Relaxed structures: Re4As6S3

A uniaxial stress strained Re4As6S3 along [11-20]. Positive strain is tensile. Indices refer to the conventional cell of the ordered crystal (R3m). On the cubic axes of the simpler crystal in which S and As aren't told apart, [11-20] is of the type <110>. The atoms and the rest of the lattice relaxed, so that the only stress is the imposed one.

Re4As6S3 (R3m), relaxed in PBEsol (GPAW):
{"group": "R3m", "cell": {"a": 6.968, "c": 17.128}, "sites": [["As", "3a", 0, 0, 0.1425], ["As", "3a", 0, 0, 0.6416], ["As", "3a", 0, 0, 0.9998], ["As", "9b", 0.1916, 0.3833, 0.9513], ["Re", "3a", 0, 0, 0.4004], ["Re", "9b", 0.2005, 0.401, 0.1981], ["S", "9b", 0.1766, 0.3533, 0.4559]]}

Re4As6S3 (R3m), -2% uniaxial strain along [11-20], relaxed in PBEsol (GPAW):
{"group": "Cm", "cell": {"a": 12.135, "b": 6.829, "c": 7.015, "beta": 125.15}, "sites": [["As", "2a", 0.3554, 0.5, 0.1428], ["As", "2a", 0.356, 0.5, 0.5728], ["As", "2a", 0.3609, 0, 0.0763], ["As", "2a", 0.4976, 0.5, 0.9981], ["As", "4b", 0.1453, 0.286, 0.147], ["Re", "2a", 0.0996, 0.5, 0.7989], ["Re", "2a", 0.1017, 0.5, 0.4063], ["Re", "4b", 0.4027, 0.2004, 0.406], ["S", "2a", 0.3692, 0, 0.6349], ["S", "4b", 0.1317, 0.2305, 0.632]]}

Re4As6S3 (R3m), -1% uniaxial strain along [11-20], relaxed in PBEsol (GPAW):
{"group": "Cm", "cell": {"a": 12.102, "b": 6.899, "c": 7.0, "beta": 125.16}, "sites": [["As", "2a", 0.3562, 0.5, 0.1445], ["As", "2a", 0.3568, 0.5, 0.5727], ["As", "2a", 0.3598, 0, 0.0758], ["As", "2a", 0.4989, 0.5, 0.9995], ["As", "4b", 0.1449, 0.2867, 0.1465], ["Re", "2a", 0.0996, 0.5, 0.7989], ["Re", "2a", 0.1016, 0.5, 0.4061], ["Re", "4b", 0.4024, 0.1998, 0.4058], ["S", "2a", 0.3683, 0, 0.6337], ["S", "4b", 0.1321, 0.2327, 0.6322]]}

Re4As6S3 (R3m), +1% uniaxial strain along [11-20], relaxed in PBEsol (GPAW):
{"group": "Cm", "cell": {"a": 12.039, "b": 7.038, "c": 6.971, "beta": 125.19}, "sites": [["As", "2a", 0.0014, 0, 0.0019], ["As", "2a", 0.3572, 0, 0.075], ["As", "2a", 0.3578, 0.5, 0.1477], ["As", "2a", 0.3583, 0.5, 0.5725], ["As", "4b", 0.1442, 0.2882, 0.1457], ["Re", "2a", 0.0996, 0.5, 0.7988], ["Re", "2a", 0.1012, 0.5, 0.4053], ["Re", "4b", 0.4019, 0.1987, 0.4055], ["S", "2a", 0.3667, 0, 0.6311], ["S", "4b", 0.1329, 0.2374, 0.6326]]}

Re4As6S3 (R3m), +2% uniaxial strain along [11-20], relaxed in PBEsol (GPAW):
{"group": "Cm", "cell": {"a": 12.008, "b": 7.108, "c": 6.957, "beta": 125.2}, "sites": [["As", "2a", 0.0026, 0, 0.003], ["As", "2a", 0.3559, 0, 0.0746], ["As", "2a", 0.3586, 0.5, 0.1493], ["As", "2a", 0.359, 0.5, 0.5724], ["As", "4b", 0.1438, 0.2889, 0.1453], ["Re", "2a", 0.0995, 0.5, 0.7988], ["Re", "2a", 0.1009, 0.5, 0.4048], ["Re", "4b", 0.4016, 0.1982, 0.4054], ["S", "2a", 0.3659, 0, 0.6298], ["S", "4b", 0.1333, 0.2398, 0.6329]]}

Re4As6S3 (R3m), +2% uniaxial strain along [11-20], other dimensions held, relaxed in PBEsol (GPAW):
{"group": "Cm", "cell": {"a": 12.07, "b": 7.108, "c": 6.985, "beta": 125.17}, "sites": [["As", "2a", 0.0022, 0, 0.0027], ["As", "2a", 0.3571, 0, 0.0762], ["As", "2a", 0.358, 0.5, 0.1486], ["As", "2a", 0.3585, 0.5, 0.5721], ["As", "4b", 0.1443, 0.2889, 0.1458], ["Re", "2a", 0.0994, 0.5, 0.7984], ["Re", "2a", 0.1009, 0.5, 0.405], ["Re", "4b", 0.4018, 0.1982, 0.4056], ["S", "2a", 0.3669, 0, 0.63], ["S", "4b", 0.1324, 0.24, 0.6321]]}
